Trigonal Li2NbPO6 from first principles

Li2NbPO6 was modelled from Li2NbAsO6 (R3; itself made from LiNbO3 by substitution) by replacing As by P.

Method
Structure relaxed by PBE in the program VASP. Also run on that structure: the hybrid HSE06@PBE (GPAW). Relaxed separately: the machine-learned potential SevenNet-l3i5.

Computing times, on virtual CPUs of a shared server
Method | k-points | One run
PBE (VASP) | 6×6×6 | not given
HSE06@PBE (GPAW) | 3×3×3 | 97 s on 2 CPUs
SevenNet-l3i5 | n/a | under 1 s on 1 CPU
One run is the wall time to compute the 10-atom cell from scratch, at fixed geometry with those k-points, plus any analysis of its bands, orbitals and charges, which differs between methods.

The HSE06@PBE k-mesh misses a band edge, which was reached by a step of 0.11 eV along the PBE bands. The formation energy's elemental references include orthorhombic P.

Structure
Trigonal, R3 (No. 146, hexagonal axes), with a = 4.955 Å, c = 13.898 Å
Li 3a (0, 0, 0.3665), 3a (0, 0, 0.6393)
O 9b (0.0006, 0.2815, 0.2367), 9b (0.3114, 0.2649, 0.0922)
P 3a (0, 0, 0.1542)
Nb 3a (0, 0, 0.8534)

Li has 6 O at 2.04 to 2.32 Å; Nb has 6 O at 1.93 to 2.08 Å; P has 6 O at 1.68 to 1.80 Å.

Stability
At 0 K, SevenNet-l3i5 finds no imaginary vibration in a supercell of 80 atoms.

Properties
Property | Method and value
Band gap (eV) | PBE gives 3.15, HSE06@PBE gives 5.12
Formation energy (eV/atom) | PBE gives −2.276, SevenNet-l3i5 gives −2.193
Volume per atom (Å³) | PBE gives 9.85, SevenNet-l3i5 gives 10.00
Bulk modulus (GPa) | SevenNet-l3i5 gives 84
Harmonic-mean electron mass (m_e) | PBE gives 1.633

In PBE the gap is indirect; the valence edge is mainly O p; the conduction edge is mainly Nb d.